Relaxed structures: SnS2

A uniaxial stress strained a sheet of SnS2 along a shortest lattice vector. Positive strain is tensile. The atoms and the rest of the lattice relaxed, so that the only stress is the imposed one.

A sheet of SnS2, -1.6% uniaxial strain along a shortest lattice vector, relaxed in PBE (Quantum ESPRESSO):
3
Lattice="3.6386 0 0 -1.8193 3.2157 0 0 0 15.9533" pbc="T T F"
S 1.819 1.073 6.489
Sn 0 0 7.977
S 0 2.142 9.464

A sheet of SnS2, -0.8% uniaxial strain along a shortest lattice vector, relaxed in PBE (Quantum ESPRESSO):
3
Lattice="3.6682 0 0 -1.8341 3.2109 0 0 0 15.9533" pbc="T T F"
S 1.834 1.071 6.493
Sn 0 0 7.977
S 0 2.14 9.46

A sheet of SnS2, +0.8% uniaxial strain along a shortest lattice vector, relaxed in PBE (Quantum ESPRESSO):
3
Lattice="3.7273 0 0 -1.8637 3.1984 0 0 0 15.9533" pbc="T T F"
S 1.864 1.066 6.501
Sn 0 0 7.977
S 0 2.132 9.452

A sheet of SnS2, +1.6% uniaxial strain along a shortest lattice vector, relaxed in PBE (Quantum ESPRESSO):
3
Lattice="3.7569 0 0 -1.8785 3.1901 0 0 0 15.9533" pbc="T T F"
S 1.878 1.063 6.505
Sn 0 0 7.977
S 0 2.127 9.449

A sheet of SnS2, +1.6% uniaxial strain along a shortest lattice vector, other dimensions held, relaxed in PBE (Quantum ESPRESSO):
3
Lattice="3.7569 0 0 -1.8785 3.2024 0 0 0 15.9533" pbc="T T F"
S 1.878 1.068 6.507
Sn 0 0 7.977
S 0 2.135 9.446
